Crystal record: TaRh6Pt5 (Cmmm)

The starting structure is a calculated one from the Alexandria database (agm006134917).

How was it computed?
r2SCAN: meta-GGA DFT (our DFT code), gave the structure
HSE06: hybrid DFT (our DFT code), at the r2SCAN geometry
PBEsol: plane-wave DFT (our DFT code), relaxed for itself
MACE-MPA-0: machine-learned potential, relaxed for itself

Computing times, on virtual CPUs of a shared AMD EPYC server
Method | k-points | One run
r2SCAN (our DFT code) | 8×8×4 | 2.1 min on 1 CPU
r2SCAN (VASP) | 8×8×4 | not given
PBEsol (our DFT code) | 8×8×4 | 88 s on 1 CPU
mBEEF (VASP) | 8×8×4 | not given
r2SCAN+SOC (our DFT code) | 8×8×4 | 2.2 min on 6 CPUs
HSE06 (our DFT code) | 8×8×4 | 3.3 min on 12 CPUs
MACE-MPA-0 | n/a | under 1 s on 1 CPU
One run is the wall time to compute the 12-atom cell from scratch, at fixed geometry with those k-points, plus any analysis of its bands, orbitals and charges, which differs between methods.

HSE06 tends to make a metal's bands too wide and its moments too large, so a GGA is often nearer to measurement. The density of states is a broadened average over interpolated bands, and can be 20% or more from the value at the Fermi level itself.

What does the calculation predict?
Property | r2SCAN | HSE06 | PBEsol | MACE-MPA-0
Formation energy (eV/atom) | −0.283 | n/a | −0.264 | −0.250
Volume per atom (Å³) | 14.62 | n/a | 14.38 | 15.00
Bulk modulus (GPa) | n/a | n/a | 289 | 268
Density of states within 0.4 eV of E_F (states/eV per atom) | 1.10 | 0.77 | 1.15 | n/a
Shear modulus (GPa) | n/a | n/a | 139 | 112
Debye temperature from elasticity (K) | n/a | n/a | 390 | 354
Highest phonon at Γ (cm⁻¹) | n/a | n/a | 218 | 196

It has no band gap in r2SCAN, and the states at the Fermi level are mainly Rh d and Pt d. It has none in HSE06 either.

What is known of its stability?
At 0 K, PBEsol finds no imaginary vibration at the zone centre.

Where are the atoms?
The crystal is orthorhombic (Cmmm). Its primitive cell in extended XYZ format, in Å:
12
Lattice="1.9472 -5.8219 0 1.9472 5.8219 0 0 0 7.7368" pbc="T T T"
Rh 1.947 0 1.891
Rh 1.947 0 5.846
Rh 1.947 -3.887 1.903
Rh 1.947 3.887 5.834
Rh 1.947 3.887 1.903
Rh 1.947 -3.887 5.834
Ta 0 0 0
Pt 0 0 3.868
Pt 1.947 -1.888 0
Pt 1.947 1.888 0
Pt 1.947 -1.903 3.868
Pt 1.947 1.903 3.868